Relaxed structures: Ga2AlP2As

Films of Ga2AlP2As with (11-20) faces were cut to different thicknesses. Each has the bulk's composition, and bare surfaces. Indices refer to the conventional cell of the ordered crystal (P3m1). The in-plane lattice was held at the bulk's, and all atoms relaxed.

The (11-20) surface of Ga2AlP2As (P3m1), 4.0 Å film, relaxed in PBE (VASP):
12
Lattice="9.6695 0 0 0 6.8415 0 0 0 14.9757" pbc="T T F"
As 5.525 5.866 6.161
P 8.755 1.331 6.353
P 2.271 3.589 6.36
Ga 6.595 0.979 7.208
Ga 3.312 5.532 7.185
Al 0.132 3.228 7.25
Al 0.132 6.648 7.725
Ga 3.312 2.111 7.79
Ga 6.595 4.4 7.768
P 2.271 0.168 8.616
P 8.755 4.752 8.623
As 5.525 2.445 8.814

The (11-20) surface of Ga2AlP2As (P3m1), 5.9 Å film, relaxed in PBE (VASP):
18
Lattice="9.6695 0 0 0 6.8415 0 0 0 16.9514" pbc="T T F"
As 5.658 5.661 6.182
P 2.372 3.425 6.33
P 8.914 1.148 6.355
Ga 6.623 0.978 6.824
Al 0.116 3.248 6.914
Ga 3.293 5.525 6.858
P 2.294 0.14 8.476
Al 9.558 0.189 8.476
As 5.511 2.446 8.476
Ga 3.001 2.46 8.476
P 8.776 4.734 8.476
Ga 6.35 4.794 8.476
Al 0.116 3.248 10.037
Ga 6.623 0.978 10.128
Ga 3.293 5.525 10.094
P 8.914 1.148 10.596
P 2.372 3.425 10.622
As 5.658 5.661 10.77

The (11-20) surface of Ga2AlP2As (P3m1), 7.9 Å film, relaxed in PBE (VASP):
24
Lattice="9.6695 0 0 0 6.8415 0 0 0 18.927" pbc="T T F"
As 5.645 5.66 6.133
P 8.91 1.152 6.347
P 2.387 3.418 6.344
Ga 6.641 0.919 6.901
Al 0.162 3.199 7.028
Ga 3.327 5.487 6.965
Ga 6.421 4.699 8.315
Al 9.586 0.121 8.374
Ga 3.08 2.38 8.381
P 2.309 0.1 8.522
As 5.564 2.387 8.522
P 8.818 4.685 8.533
P 8.818 1.264 10.394
P 2.309 3.521 10.405
As 5.564 5.808 10.405
Ga 3.08 5.801 10.546
Ga 6.421 1.278 10.612
Al 9.586 3.542 10.553
Al 0.162 6.62 11.899
Ga 3.327 2.066 11.962
Ga 6.641 4.34 12.026
P 8.91 4.573 12.58
P 2.387 6.839 12.583
As 5.645 2.239 12.794
